SrAg2GeS4 (Pmn21)

The starting structure is a calculated one from the Alexandria database (agm004773405).

Method
Our DFT code relaxed the cell in HSE06, with our DFT code's soft PAW datasets, plane waves to 420 eV, Gaussian smearing of 0.02 eV. That geometry also served for TM (VASP). A copy was also relaxed with r2SCAN (our DFT code) and the machine-learned potential SevenNet-l3i5.

Computing times, on virtual CPUs of a shared AMD EPYC server
Method | k-points | One run
HSE06 (our DFT code) | 3×4×4 | 92 s on 4 CPUs
r2SCAN (our DFT code) | 3×4×4 | 1.9 min on 1 CPU
TM (VASP) | 3×4×4 | not given
r2SCAN+rVV10 (our DFT code) | 3×4×4 | 38 s on 2 CPUs
HSEsol (VASP) | 2×2×2 | not given
SevenNet-l3i5 | n/a | under 1 s on 1 CPU
One run is the wall time to compute the 16-atom cell from scratch, at fixed geometry with those k-points, plus any analysis of its bands, orbitals and charges, which differs between methods.

The formation energy's elemental references include the S8 molecule. TM is Tao and Mo's meta-GGA, which comes from an expansion of the density matrix. TM typically makes a semiconductor's gap 1.0 eV too narrow.

Properties
Property | HSE06 | r2SCAN | SevenNet-l3i5 | TM
Band gap (eV) | 2.44 | 1.69 | n/a | 1.45
Formation energy (eV/atom) | −0.832 | −0.864 | −0.718 | n/a
Volume per atom (Å³) | 24.78 | 24.09 | 25.10 | n/a
Bulk modulus (GPa) | n/a | n/a | 43 | n/a
Harmonic-mean electron mass (m_e) | n/a | 0.230 | n/a | 0.219
Harmonic-mean hole mass (m_e) | n/a | 0.87 | n/a | 1.02

In HSE06 the gap is indirect.

Experiment
A sample of this composition has been made, with a cell that fits I-42m (Wessler et al., 2021).

Stability
At 0 K, PBEsol in our DFT code finds almost no stiffness against one strain.

Structure
The crystal is orthorhombic, Pmn21 (No. 31), with a = 9.110 Å, b = 6.690 Å, c = 6.507 Å. Its sites are S 2a (0, 0.634, 0.069), 2a (0, 0.276, 0.652), 4b (0.200, 0.167, 0.115); Ge 2a (0, 0.309, 0.992); Sr 2a (0, 0.702, 0.530); Ag 4b (0.253, 0.201, 0.502). Sr has 4 S at 2.92 to 3.03 Å; Ag has 4 S at 2.55 to 2.61 Å; Ge has 4 S at 2.20 to 2.23 Å.